Relaxed structures: MgLa2SnO6

A uniaxial stress strained MgLa2SnO6 along [0001]. Positive strain is tensile. The atoms and the rest of the lattice relaxed, so that the only stress is the imposed one.

MgLa2SnO6 (R-3), relaxed in optPBE-vdW (VASP):
{"group": "R-3", "cell": {"a": 5.767, "c": 13.828}, "sites": [["La", "6c", 0, 0, 0.2498], ["Mg", "3a", 0, 0, 0], ["O", "18f", 0.0013, 0.4149, 0.2506], ["Sn", "3b", 0, 0, 0.5]]}

MgLa2SnO6 (R-3), relaxed in r2SCAN+D3(BJ)-ATM (our DFT code):
{"group": "R-3", "cell": {"a": 5.695, "c": 13.668}, "sites": [["La", "6c", 0, 0, 0.2499], ["Mg", "3a", 0, 0, 0], ["O", "18f", 0.0022, 0.4192, 0.2504], ["Sn", "3b", 0, 0, 0.5]]}

MgLa2SnO6 (R-3), relaxed in HISS (our DFT code):
{"group": "R-3", "cell": {"a": 5.68, "c": 13.62}, "sites": [["La", "6c", 0, 0, 0.2503], ["Mg", "3a", 0, 0, 0], ["O", "18f", 0.0045, 0.4202, 0.2502], ["Sn", "3b", 0, 0, 0.5]]}

MgLa2SnO6 (R-3), +0.8% uniaxial strain along [0001], relaxed in r2SCAN (our DFT code):
{"group": "R-3", "cell": {"a": 5.698, "c": 13.82}, "sites": [["La", "6c", 0, 0, 0.2504], ["Mg", "3a", 0, 0, 0], ["O", "18f", 0.0028, 0.4192, 0.2503], ["Sn", "3b", 0, 0, 0.5]]}

MgLa2SnO6 (R-3), +0.8% uniaxial strain along [0001], relaxed in PBEsol (our DFT code):
{"group": "R-3", "cell": {"a": 5.688, "c": 13.738}, "sites": [["La", "6c", 0, 0, 0.2506], ["Mg", "3a", 0, 0, 0], ["O", "18f", 0.0023, 0.4157, 0.2507], ["Sn", "3b", 0, 0, 0.5]]}

MgLa2SnO6 (R-3), +0.8% uniaxial strain along [0001], relaxed in optPBE-vdW (VASP):
{"group": "R-3", "cell": {"a": 5.758, "c": 13.938}, "sites": [["La", "6c", 0, 0, 0.2502], ["Mg", "3a", 0, 0, 0], ["O", "18f", 0.0015, 0.4153, 0.2506], ["Sn", "3b", 0, 0, 0.5]]}

MgLa2SnO6 (R-3), +0.8% uniaxial strain along [0001], relaxed in HSE06 (our DFT code):
{"group": "R-3", "cell": {"a": 5.691, "c": 13.798}, "sites": [["La", "6c", 0, 0, 0.251], ["Mg", "3a", 0, 0, 0], ["O", "18f", 0.0041, 0.4177, 0.2504], ["Sn", "3b", 0, 0, 0.5]]}

MgLa2SnO6 (R-3), +0.8% uniaxial strain along [0001], relaxed in HISS (our DFT code):
{"group": "R-3", "cell": {"a": 5.671, "c": 13.731}, "sites": [["La", "6c", 0, 0, 0.2507], ["Mg", "3a", 0, 0, 0], ["O", "18f", 0.0046, 0.4206, 0.2501], ["Sn", "3b", 0, 0, 0.5]]}

MgLa2SnO6 (R-3), +1.6% uniaxial strain along [0001], relaxed in r2SCAN (our DFT code):
{"group": "R-3", "cell": {"a": 5.689, "c": 13.93}, "sites": [["La", "6c", 0, 0, 0.2508], ["Mg", "3a", 0, 0, 0], ["O", "18f", 0.003, 0.4196, 0.2503], ["Sn", "3b", 0, 0, 0.5]]}

MgLa2SnO6 (R-3), +1.6% uniaxial strain along [0001], relaxed in PBEsol (our DFT code):
{"group": "R-3", "cell": {"a": 5.678, "c": 13.847}, "sites": [["La", "6c", 0, 0, 0.2511], ["Mg", "3a", 0, 0, 0], ["O", "18f", 0.0026, 0.4161, 0.2507], ["Sn", "3b", 0, 0, 0.5]]}

MgLa2SnO6 (R-3), +1.6% uniaxial strain along [0001], relaxed in optPBE-vdW (VASP):
{"group": "R-3", "cell": {"a": 5.749, "c": 14.049}, "sites": [["La", "6c", 0, 0, 0.2507], ["Mg", "3a", 0, 0, 0], ["O", "18f", 0.0018, 0.4156, 0.2506], ["Sn", "3b", 0, 0, 0.5]]}

MgLa2SnO6 (R-3), +1.6% uniaxial strain along [0001], relaxed in HSE06 (our DFT code):
{"group": "R-3", "cell": {"a": 5.683, "c": 13.908}, "sites": [["La", "6c", 0, 0, 0.2515], ["Mg", "3a", 0, 0, 0], ["O", "18f", 0.0044, 0.4181, 0.2504], ["Sn", "3b", 0, 0, 0.5]]}

MgLa2SnO6 (R-3), +1.6% uniaxial strain along [0001], relaxed in HISS (our DFT code):
{"group": "R-3", "cell": {"a": 5.662, "c": 13.84}, "sites": [["La", "6c", 0, 0, 0.2511], ["Mg", "3a", 0, 0, 0], ["O", "18f", 0.0048, 0.4209, 0.2501], ["Sn", "3b", 0, 0, 0.5]]}

MgLa2SnO6 (R-3), +2.4% uniaxial strain along [0001], relaxed in r2SCAN (our DFT code):
{"group": "R-3", "cell": {"a": 5.681, "c": 14.039}, "sites": [["La", "6c", 0, 0, 0.2513], ["Mg", "3a", 0, 0, 0], ["O", "18f", 0.0033, 0.5833, 0.2503], ["Sn", "3b", 0, 0, 0.5]]}

MgLa2SnO6 (R-3), +2.4% uniaxial strain along [0001], relaxed in PBEsol (our DFT code):
{"group": "R-3", "cell": {"a": 5.67, "c": 13.956}, "sites": [["La", "6c", 0, 0, 0.2517], ["Mg", "3a", 0, 0, 0], ["O", "18f", 0.003, 0.5864, 0.2508], ["Sn", "3b", 0, 0, 0.5]]}

MgLa2SnO6 (R-3), +2.4% uniaxial strain along [0001], relaxed in optPBE-vdW (VASP):
{"group": "R-3", "cell": {"a": 5.741, "c": 14.159}, "sites": [["La", "6c", 0, 0, 0.2513], ["Mg", "3a", 0, 0, 0], ["O", "18f", 0.0021, 0.4161, 0.2506], ["Sn", "3b", 0, 0, 0.5]]}

MgLa2SnO6 (R-3), +2.4% uniaxial strain along [0001], relaxed in r2SCAN+D3(BJ)-ATM (our DFT code):
{"group": "R-3", "cell": {"a": 5.667, "c": 13.998}, "sites": [["La", "6c", 0, 0, 0.2511], ["Mg", "3a", 0, 0, 0], ["O", "18f", 0.0027, 0.5824, 0.2503], ["Sn", "3b", 0, 0, 0.5]]}

MgLa2SnO6 (R-3), +2.4% uniaxial strain along [0001], relaxed in HSE06 (our DFT code):
{"group": "R-3", "cell": {"a": 5.675, "c": 14.017}, "sites": [["La", "6c", 0, 0, 0.2522], ["Mg", "3a", 0, 0, 0], ["O", "18f", 0.0048, 0.4185, 0.2505], ["Sn", "3b", 0, 0, 0.5]]}

MgLa2SnO6 (R-3), +2.4% uniaxial strain along [0001], relaxed in HISS (our DFT code):
{"group": "R-3", "cell": {"a": 5.653, "c": 13.949}, "sites": [["La", "6c", 0, 0, 0.2516], ["Mg", "3a", 0, 0, 0], ["O", "18f", 0.0051, 0.4213, 0.2501], ["Sn", "3b", 0, 0, 0.5]]}

MgLa2SnO6 (R-3), +2.4% uniaxial strain along [0001], other dimensions held, relaxed in r2SCAN (our DFT code):
{"group": "R-3", "cell": {"a": 5.708, "c": 14.039}, "sites": [["La", "6c", 0, 0, 0.2514], ["Mg", "3a", 0, 0, 0], ["O", "18f", 0.004, 0.5849, 0.2503], ["Sn", "3b", 0, 0, 0.5]]}

MgLa2SnO6 (R-3), +2.4% uniaxial strain along [0001], other dimensions held, relaxed in PBEsol (our DFT code):
{"group": "R-3", "cell": {"a": 5.697, "c": 13.956}, "sites": [["La", "6c", 0, 0, 0.252], ["Mg", "3a", 0, 0, 0], ["O", "18f", 0.0039, 0.4158, 0.2509], ["Sn", "3b", 0, 0, 0.5]]}

MgLa2SnO6 (R-3), +2.4% uniaxial strain along [0001], other dimensions held, relaxed in optPBE-vdW (VASP):
{"group": "R-3", "cell": {"a": 5.767, "c": 14.159}, "sites": [["La", "6c", 0, 0, 0.2514], ["Mg", "3a", 0, 0, 0], ["O", "18f", 0.0028, 0.5875, 0.2506], ["Sn", "3b", 0, 0, 0.5]]}

MgLa2SnO6 (R-3), +2.4% uniaxial strain along [0001], other dimensions held, relaxed in HSE06 (our DFT code):
{"group": "R-3", "cell": {"a": 5.7, "c": 14.017}, "sites": [["La", "6c", 0, 0, 0.2526], ["Mg", "3a", 0, 0, 0], ["O", "18f", 0.0057, 0.5879, 0.2506], ["Sn", "3b", 0, 0, 0.5]]}

MgLa2SnO6 (R-3), +2.4% uniaxial strain along [0001], other dimensions held, relaxed in HISS (our DFT code):
{"group": "R-3", "cell": {"a": 5.68, "c": 13.949}, "sites": [["La", "6c", 0, 0, 0.2519], ["Mg", "3a", 0, 0, 0], ["O", "18f", 0.0059, 0.5854, 0.2501], ["Sn", "3b", 0, 0, 0.5]]}
